Relaxed structures: TiNiSi2

In TiNiSi2, one Ti atom in 8 was replaced by V, Zr or Nb. All runs used one cell of 32 atoms, in which the atoms and the lattice relaxed.

V substituting for Ti in TiNiSi2 (P4/mmm), 1 in 8, relaxed in PBEsol (VASP):
{"group": "I4/mmm", "cell": {"a": 7.537, "c": 13.902}, "sites": [["Ni", "8f", 0.25, 0.25, 0.25], ["Ni", "8h", 0.2494, 0.2494, 0], ["Si", "16n", 0, 0.2477, 0.1228], ["Si", "16n", 0, 0.2498, 0.3747], ["Ti", "2b", 0, 0, 0.5], ["Ti", "4c", 0, 0.5, 0], ["Ti", "4d", 0, 0.5, 0.25], ["Ti", "4e", 0, 0, 0.2493], ["V", "2a", 0, 0, 0]]}

Zr substituting for Ti in TiNiSi2 (P4/mmm), 1 in 8, relaxed in PBEsol (VASP):
{"group": "I4/mmm", "cell": {"a": 7.578, "c": 14.123}, "sites": [["Ni", "8f", 0.25, 0.25, 0.25], ["Ni", "8h", 0.241, 0.241, 0.5], ["Si", "16n", 0, 0.2493, 0.3746], ["Si", "16n", 0, 0.2555, 0.1282], ["Ti", "2b", 0, 0, 0.5], ["Ti", "4c", 0, 0.5, 0], ["Ti", "4d", 0, 0.5, 0.25], ["Ti", "4e", 0, 0, 0.2488], ["Zr", "2a", 0, 0, 0]]}

Nb substituting for Ti in TiNiSi2 (P4/mmm), 1 in 8, relaxed in PBEsol (VASP):
{"group": "I4/mmm", "cell": {"a": 7.569, "c": 13.996}, "sites": [["Nb", "2a", 0, 0, 0], ["Ni", "8f", 0.25, 0.25, 0.25], ["Ni", "8h", 0.2436, 0.2436, 0.5], ["Si", "16n", 0, 0.2492, 0.3745], ["Si", "16n", 0, 0.2529, 0.126], ["Ti", "2b", 0, 0, 0.5], ["Ti", "4c", 0, 0.5, 0], ["Ti", "4d", 0, 0.5, 0.25], ["Ti", "4e", 0, 0, 0.2484]]}
